Er5Ni2Sb (I4/mcm)

The starting structure is Materials Project mp-1213207.

Method
VASP relaxed the atoms and the lattice in PBE, with PBE PAW potentials (Ni_pv, Sb, Er_3), a 520 eV cutoff, Gaussian smearing of 0.1 eV and 5×5×5 k-points along the computed cell's own vectors. The spins are collinear and spin–orbit coupling is left out, so no moment has an orbital part. An atom's moment is the part within a sphere round it, so the atoms' moments needn't add up to the cell's.

Computing times, on virtual CPUs of a shared Intel Xeon server
Method | k-points | Work | Runs | Total CPU time
PBE (VASP) | 5×5×5 | 1 cell of 16 atoms, relaxed | 5 | 5.2 h
A total includes any relaxation, mostly from another method's geometry, and further runs for band edges, spin states, other properties or references, whose cells and meshes can differ.

The 4f electrons of Er are frozen in the core, as in Er³⁺, so no computed moment includes theirs. By Hund's rules the free ion has 9 μB, from spin and orbit together, and a crystal's field can lower that. The PBE formation energy is against the pure elements, each relaxed by the same method, and has no fitted corrections. In a test on known compounds, such values lay typically 0.05 eV per atom from measured enthalpies, and over 0.18 in one case of ten. It doesn't show whether the crystal is stable against other compounds.

Structure
The crystal is tetragonal (I4/mcm). Its 16-atom cell in POSCAR format:
Er5Ni2Sb
1.0
-3.7759 3.7759 6.6248
3.7759 -3.7759 6.6248
3.7759 3.7759 -6.6248
Ni Sb Er
4 2 10
Direct
0.6309 0.1309 0.7618
0.3691 0.8691 0.2382
0.1309 0.3691 0.5
0.8691 0.6309 0.5
0.75 0.75 0
0.25 0.25 0
0.5 0.5 0
0 0 0
0.2937 0.7937 0.8142
0.7063 0.2063 0.1858
0.9795 0.4795 0.1858
0.7937 0.9795 0.5
0.5205 0.7063 0.5
0.0205 0.5205 0.8142
0.2063 0.0205 0.5
0.4795 0.2937 0.5

Spin moments in μB, without the 4f electrons of Er, in the same order of atoms:
PBE: 0.00 0.00 0.00 0.00 0.00 0.00 0.00 0.00 0.00 0.00 0.00 0.00 0.00 0.00 0.00 0.00

Results
Property | Method and value
Net spin moment of the 16-atom cell, without the 4f electrons of Er | PBE gives 0.00 μB
Formation energy | PBE gives −0.554 eV/atom
Volume | PBE gives 23.61 Å³ per atom

In PBE the state given has no atom with a moment of 0.1 μB or more, and no gap or one of under 0.1 eV. Its spins started with sizes of 1.5 μB on Ni. The crystal was first relaxed from a start with parallel spins, and two other patterns of signs were then tried at that geometry. Both ended with much the same moments as the first. An order that wasn't tried may lie lower. The relaxation kept the symmetry of the atoms and their starting spins. Any distortions of under 0.02 Å were then averaged out.